Relaxed structures: GeSi3

The amount of B in GeSi3 was varied, by putting it in place of one Si atom (site 2 of 9) in cells of 48, 24 and 12 atoms. In each cell the atoms and the lattice relaxed.

B substituting for Si (site 2 of 9) in GeSi3 (Cm), 2.78% B, relaxed in PBEsol (GPAW):
48
Lattice="1.9319 7.8115 6.3056 7.7189 2.2258 -6.3081 -7.7173 2.2209 -6.3079" pbc="T T T"
Ge 0.01 4.404 -10.24
Si 3.859 4.44 -7.935
Si 0.001 4.46 -7.854
Si 1.936 7.795 -7.878
Si -3.857 4.459 -7.841
Si -5.792 3.353 -7.103
Si -1.924 3.358 -7.089
Si 1.946 3.357 -7.127
Si 5.782 3.359 -7.129
Si 0.003 6.688 -7.092
Si 3.872 6.664 -7.124
Si 1.911 10.014 -7.095
Ge 5.792 3.384 -4.75
Si 3.883 6.747 -4.758
Ge -5.742 3.343 -4.723
Ge -1.986 3.343 -4.704
Ge 1.943 3.405 -4.747
Si -3.858 6.693 -4.726
Si -0.012 6.677 -4.727
Si 1.975 9.958 -4.741
Si 4.081 9.021 -4.094
Ge -3.859 1.933 -4.019
Ge 0.005 2.2 -3.937
Ge 3.864 2.192 -3.919
Si -5.793 5.617 -3.924
Si -1.944 5.607 -3.886
Si 5.795 5.632 -3.937
Si 1.955 5.656 -3.925
Si 0.01 8.889 -3.935
Ge 3.878 8.921 -1.675
Ge 7.7 8.923 -1.671
Si 0 2.24 -1.553
Si 1.929 5.578 -1.568
Si 5.789 5.576 -1.577
Si -1.93 5.617 -1.522
Ge -3.811 8.877 -1.527
Ge -0.047 8.882 -1.521
Si -0.005 4.464 -0.785
Si 3.86 4.468 -0.782
Si 1.954 7.794 -0.787
Si 5.791 7.79 -0.781
Si -1.928 7.761 -0.503
B -1.93 7.744 1.548
Si -0.008 4.522 1.574
Si 1.883 7.755 1.567
Si 5.787 7.757 1.566
Si -0.209 6.803 2.221
Si 3.842 6.678 2.369

B substituting for Si (site 2 of 9) in GeSi3 (Cm), 5.56% B, relaxed in PBEsol (GPAW):
24
Lattice="3.8064 2.2077 -6.2577 -3.8407 2.2152 -6.2761 -1.9215 10.0069 0.0017" pbc="T T T"
Si -0.052 8.954 -10.958
B -1.944 12.159 -10.982
Ge -0.026 4.127 -10.253
Si -0.228 11.2 -10.287
Si -1.932 7.79 -10.174
Si -0.02 4.426 -7.863
Ge -3.884 11.079 -7.87
Ge 0.011 11.073 -7.863
Si -1.933 7.774 -7.825
Si 1.887 7.822 -7.771
Si -1.929 3.326 -7.067
Si 1.878 3.313 -7.071
Si -0.019 6.637 -7.07
Si -3.857 6.665 -7.05
Si -1.941 9.98 -7.03
Si 1.883 9.964 -6.785
Ge 1.955 3.327 -4.694
Ge -1.98 3.393 -4.68
Si 0.009 6.704 -4.71
Si -1.929 9.921 -4.693
Si 0.168 8.971 -4.025
Ge -0.027 2.166 -3.919
Si -1.94 5.667 -3.868
Si -0.004 2.237 -1.534

B substituting for Si (site 2 of 9) in GeSi3 (Cm), 11.1% B, relaxed in PBEsol (GPAW):
12
Lattice="-3.7113 0 0 0 2.2317 -6.2555 -1.8557 -9.9703 0.0382" pbc="T T T"
Si -1.856 -3.201 -4.689
B -3.711 -0.063 -4.696
Ge -3.711 -6.596 -4.639
Si -1.856 -0.901 -4.087
Ge -1.856 -8.06 -3.94
Si -3.711 -4.33 -3.836
Si -1.856 -7.761 -1.571
Ge -1.856 -1.14 -1.635
Si -3.711 -4.356 -1.498
Si -1.856 -5.564 -0.77
Si -3.711 -8.882 -0.748
Si -3.711 -2.237 -0.484
